Ti2Ru3Cu3 (P-4m2)

This crystal was modelled from Ti2Ru3Co3 (P-4m2; itself made from TaCo3 by substitution) by replacing Co by Cu.

Structure relaxed by PBE in the program Quantum ESPRESSO. Relaxed separately: the machine-learned potential PET-OMat-S.

Computing times, on virtual CPUs of a shared server
Method | k-points | One run
PBE (Quantum ESPRESSO) | 9×9×5 | 2.1 min on 8 CPUs
PET-OMat-S | n/a | under 1 s on 1 CPU
One run is the wall time to compute the 8-atom cell from scratch, at fixed geometry with those k-points, plus any analysis of its bands, orbitals and charges, which differs between methods.

The density of states is a broadened average over interpolated bands, and can be 20% or more from the value at the Fermi level itself.

The crystal is tetragonal (P-4m2). Its primitive cell in JSON:
{"lattice_angstrom": [[3.7935, 0.0, 0.0], [0.0, 3.7935, 0.0], [0.0, 0.0, 7.4984]], "species": ["Ti", "Ti", "Cu", "Cu", "Cu", "Ru", "Ru", "Ru"], "fractional": [[0.0, 0.0, 0.0], [0.0, 0.0, 0.5], [0.5, 0.5, 0.0], [0.5, 0.0, 0.2433], [0.0, 0.5, 0.7567], [0.0, 0.5, 0.2485], [0.5, 0.5, 0.5], [0.5, 0.0, 0.7515]]}

Formation energy (eV/atom): PBE gives −0.213, PET-OMat-S gives −0.206
Volume per atom (Å³): PBE gives 13.49, PET-OMat-S gives 13.45
Bulk modulus (GPa): PET-OMat-S gives 189
Density of states at E_F (states/eV per atom): PBE gives 0.71

It has no band gap in PBE.

At 0 K, PET-OMat-S finds no imaginary vibration in a supercell of 32 atoms.